Relaxed structures: SnGe2O6

In SnGe2O6, one Sn atom in 4 was replaced by V or Bi. All runs used one cell of 36 atoms, in which the atoms and the lattice relaxed.

V substituting for Sn in SnGe2O6 (C2/c), 1 in 4, spin-polarized, relaxed in r2SCAN:
{"group": "C2", "cell": {"a": 12.231, "b": 9.001, "c": 9.984, "beta": 120.53}, "sites": [["Ge", "4c", 0.0029, 0.7888, 0.804], ["Ge", "4c", 0.0052, 0.286, 0.7054], ["Ge", "4c", 0.2476, 0.4673, 0.953], ["Ge", "4c", 0.2481, 0.4559, 0.5521], ["O", "4c", 0.0093, 0.6076, 0.1423], ["O", "4c", 0.0239, 0.1012, 0.6751], ["O", "4c", 0.0523, 0.3076, 0.1636], ["O", "4c", 0.0585, 0.8001, 0.6701], ["O", "4c", 0.1023, 0.369, 0.4704], ["O", "4c", 0.1035, 0.8871, 0.9703], ["O", "4c", 0.1459, 0.3843, 0.7753], ["O", "4c", 0.148, 0.8619, 0.2787], ["O", "4c", 0.1838, 0.4454, 0.0777], ["O", "4c", 0.1932, 0.9428, 0.5797], ["O", "4c", 0.2361, 0.6407, 0.5867], ["O", "4c", 0.2369, 0.1535, 0.0749], ["Sn", "2b", 0, 0.9734, 0.5], ["Sn", "4c", 0.2446, 0.275, 0.2457], ["V", "2a", 0, 0.4783, 0]]}

V substituting for Sn in SnGe2O6 (C2/c), 1 in 4, spin-polarized, relaxed in PBEsol:
{"group": "C2", "cell": {"a": 12.276, "b": 8.981, "c": 10.042, "beta": 120.68}, "sites": [["Ge", "4c", 0.0038, 0.2864, 0.705], ["Ge", "4c", 0.0051, 0.7895, 0.8049], ["Ge", "4c", 0.2455, 0.4673, 0.9533], ["Ge", "4c", 0.25, 0.4542, 0.553], ["O", "4c", 0.0041, 0.6074, 0.1377], ["O", "4c", 0.0223, 0.0993, 0.6761], ["O", "4c", 0.0518, 0.3085, 0.1623], ["O", "4c", 0.0582, 0.7986, 0.6685], ["O", "4c", 0.1011, 0.3728, 0.4708], ["O", "4c", 0.1021, 0.8939, 0.9692], ["O", "4c", 0.1469, 0.3818, 0.7751], ["O", "4c", 0.1492, 0.8555, 0.2788], ["O", "4c", 0.1826, 0.445, 0.0788], ["O", "4c", 0.1934, 0.943, 0.5809], ["O", "4c", 0.2405, 0.6415, 0.5874], ["O", "4c", 0.241, 0.156, 0.0746], ["Sn", "2b", 0, 0.9742, 0.5], ["Sn", "4c", 0.2446, 0.2734, 0.2456], ["V", "2a", 0, 0.4775, 0]]}

Bi substituting for Sn in SnGe2O6 (C2/c), 1 in 4, spin-polarized, relaxed in r2SCAN:
{"group": "C2", "cell": {"a": 12.33, "b": 9.152, "c": 10.066, "beta": 120.96}, "sites": [["Bi", "2a", 0, 0.4925, 0], ["Ge", "4c", 0.0003, 0.2866, 0.699], ["Ge", "4c", 0.0089, 0.7943, 0.2108], ["Ge", "4c", 0.2414, 0.9542, 0.0498], ["Ge", "4c", 0.2442, 0.468, 0.5438], ["O", "4c", 0.0217, 0.1054, 0.6719], ["O", "4c", 0.0393, 0.6099, 0.2051], ["O", "4c", 0.0557, 0.8101, 0.6668], ["O", "4c", 0.0622, 0.3017, 0.176], ["O", "4c", 0.1051, 0.8479, 0.9767], ["O", "4c", 0.1082, 0.3644, 0.4779], ["O", "4c", 0.1421, 0.3801, 0.7761], ["O", "4c", 0.1423, 0.9013, 0.2738], ["O", "4c", 0.1932, 0.9456, 0.5807], ["O", "4c", 0.2056, 0.4395, 0.0855], ["O", "4c", 0.2188, 0.6487, 0.5687], ["O", "4c", 0.2236, 0.1356, 0.081], ["Sn", "2b", 0, 0.9798, 0.5], ["Sn", "4c", 0.2477, 0.7705, 0.7481]]}

Bi substituting for Sn in SnGe2O6 (C2/c), 1 in 4, spin-polarized, relaxed in PBEsol:
{"group": "C2", "cell": {"a": 12.364, "b": 9.148, "c": 10.09, "beta": 121.05}, "sites": [["Bi", "2a", 0, 0.4924, 0], ["Ge", "4c", 0.0004, 0.2868, 0.3014], ["Ge", "4c", 0.0083, 0.7945, 0.2101], ["Ge", "4c", 0.2421, 0.9539, 0.05], ["Ge", "4c", 0.2449, 0.4675, 0.5442], ["O", "4c", 0.023, 0.1041, 0.6748], ["O", "4c", 0.0403, 0.6094, 0.2054], ["O", "4c", 0.0554, 0.8091, 0.6658], ["O", "4c", 0.0619, 0.3011, 0.175], ["O", "4c", 0.1062, 0.8456, 0.9793], ["O", "4c", 0.1095, 0.3618, 0.481], ["O", "4c", 0.1406, 0.3837, 0.7727], ["O", "4c", 0.1412, 0.904, 0.2709], ["O", "4c", 0.1933, 0.946, 0.5818], ["O", "4c", 0.2054, 0.44, 0.0863], ["O", "4c", 0.218, 0.6498, 0.5661], ["O", "4c", 0.2222, 0.1371, 0.0777], ["Sn", "2b", 0, 0.9808, 0.5], ["Sn", "4c", 0.2475, 0.7689, 0.748]]}
